Relaxed structures: Sn2GeSeTe2

Shear strain was applied to Sn2GeSeTe2 between [0001] and [1-100]. The strain is the decrease of the right angle between them, in hundredths of a radian. Indices refer to the conventional cell of the ordered crystal (P-3m1). Only the atoms relaxed in the strained cells.

Sn2GeSeTe2 (P-3m1), +1.2% shear strain between [0001] and [1-100], relaxed in PBE (VASP):
{"group": "C2/m", "cell": {"a": 7.544, "b": 4.356, "c": 10.67, "beta": 90.69}, "sites": [["Ge", "2c", 0, 0, 0.5], ["Se", "2a", 0, 0, 0], ["Sn", "4i", 0.1673, 0.5, 0.8401], ["Te", "4i", 0.1663, 0.5, 0.3422]]}

Sn2GeSeTe2 (P-3m1), +2.4% shear strain between [0001] and [1-100], relaxed in PBE (VASP):
{"group": "C2/m", "cell": {"a": 7.545, "b": 4.356, "c": 10.671, "beta": 91.38}, "sites": [["Ge", "2c", 0, 0, 0.5], ["Se", "2a", 0, 0, 0], ["Sn", "4i", 0.1679, 0.5, 0.8401], ["Te", "4i", 0.166, 0.5, 0.3422]]}

Sn2GeSeTe2 (P-3m1), +3.6% shear strain between [0001] and [1-100], relaxed in PBE (VASP):
{"group": "C2/m", "cell": {"a": 7.545, "b": 4.356, "c": 10.672, "beta": 92.06}, "sites": [["Ge", "2c", 0, 0, 0.5], ["Se", "2a", 0, 0, 0], ["Sn", "4i", 0.1686, 0.5, 0.8401], ["Te", "4i", 0.1657, 0.5, 0.3423]]}
